Crystal record: Mg2CdHg5S8 (I-42m)

This crystal was derived from MgZn3Te4 (P-4m2; itself made from ZnTe by substitution) by replacing Zn by Cd, then replacing Te by S, then replacing 83.3% of the Cd by Hg in an ordered pattern.

Method
The geometry is from HSE06 (VASP, 450 eV cutoff) under symmetry constraints. Values from r2SCAN (VASP) and the machine-learned potential PET-MAD-S 1.6 follow a separate relaxation.

Computing times, on virtual CPUs of a shared Intel Xeon server
Method | k-points | One run
HSE06 (VASP) | 3×3×3 | 9.5 min on 16 CPUs
r2SCAN (VASP) | 4×4×4 | 5.3 min on 2 CPUs
LAK (VASP) | 4×4×4 | 12 min on 1 CPU
r2SCAN50 (VASP) | 3×3×3 | 7.6 min on 16 CPUs
PET-MAD-S 1.6 | n/a | under 1 s on 1 CPU
One run is the wall time to compute the 16-atom cell from scratch, at fixed geometry with those k-points, plus any analysis of its bands, orbitals and charges, which differs between methods. Semilocal runs correct the energies, forces and stresses of HSE06 (VASP) for a coarse k-mesh, and a single run's time leaves them out.

Spin-orbit coupling is left out of the properties listed below, though the crystal holds Hg. The formation energy's elemental references include the S8 molecule. The HSE06 k-mesh is coarse, which can put its gap about 0.05 eV off.

Structure
The crystal is tetragonal, I-42m (No. 121), with a = 5.873 Å, c = 23.270 Å. Its sites are Mg 4e (0, 0, 0.2500); Hg 8h (0, 1/2, 0.1288), 2b (0, 0, 1/2); Cd 2a (0, 0, 0); S 8i (0.250, 0.250, 0.3066), 8i (0.249, 0.249, 0.0641).

Stability
At 0 K, PET-MAD-S 1.6 finds no imaginary vibration in a supercell of 64 atoms.

Properties
Property | Method and value
Band gap (eV) | HSE06 gives 1.38, r2SCAN gives 0.79
Formation energy (eV/atom) | HSE06 gives −0.610, r2SCAN gives −0.629, PET-MAD-S 1.6 gives −0.659
Volume per atom (Å³) | HSE06 gives 25.08, r2SCAN gives 25.11, PET-MAD-S 1.6 gives 25.14
Bulk modulus (GPa) | PET-MAD-S 1.6 gives 56

In HSE06 the gap is direct in this ordered cell; the valence edge is mainly S p; the conduction edge is mainly Hg s and S s. r2SCAN50 typically makes a semiconductor's gap 2.2 eV too wide. The hybrid r2SCAN50 in the program VASP disagrees on the band gap, giving 3.69 eV. vdW-DF2 typically makes a semiconductor's gap 1.0 eV too narrow. VdW-DF2 in the program VASP disagrees on the band gap, giving 0.12 eV.